Monoclinic Nb2AsP from first principles

The starting structure is that of NbP (I4_1md), with 1/2 of the P replaced by As in one ordered arrangement.

Method
We optimised the atoms and lattice with plane-wave r2SCAN in VASP, keeping the symmetry. For comparison we relaxed it with PBEsol (VASP) and the machine-learned potential MACE-MPA-0.

Computing times, on virtual CPUs of a shared Intel Xeon server
Method | k-points | One run
r2SCAN (VASP) | 4×4×4 | 5.1 min on 4 CPUs
PBEsol (VASP) | 4×4×4 | 4.1 min on 2 CPUs
SCAN (VASP) | 4×4×4 | 12 min on 2 CPUs
MACE-MPA-0 | n/a | under 1 s on 1 CPU
One run is the wall time to compute the 16-atom cell from scratch, at fixed geometry with those k-points, plus any analysis of its bands, orbitals and charges, which differs between methods.

The formation energy's elemental references include orthorhombic P.

Structure
The crystal is monoclinic (Cc). Its primitive cell in POSCAR format:
Nb2AsP
1.0
-6.7951 0 0
-0.0002 6.7951 0
1.6967 -1.6966 -5.7997
P As Nb
4 4 8
Direct
0.9574 0.8334 0.8298
0.3324 0.9582 0.3328
0.9582 0.3324 0.8328
0.8334 0.9574 0.3298
0.8351 0.4591 0.3368
0.4591 0.8351 0.8368
0.3343 0.4599 0.3398
0.4599 0.3343 0.8398
0.7588 0.6281 0.9979
0.1214 0.7592 0.4998
0.2405 0.6285 0
0.6281 0.7588 0.4979
0.2411 0.1221 0.002
0.6285 0.2405 0.5
0.7592 0.1214 0.9998
0.1221 0.2411 0.502

Nb has 3 As at 2.60 to 2.64 and 3 P at 2.54 to 2.57 Å.

Properties
Property | r2SCAN | PBEsol | MACE-MPA-0
Formation energy (eV/atom) | −0.945 | −0.922 | −0.815
Volume per atom (Å³) | 16.74 | 16.32 | 16.45
Bulk modulus (GPa) | n/a | n/a | 197

It has no band gap in r2SCAN.

Stability
At 0 K, MACE-MPA-0 finds no imaginary vibration at the zone centre.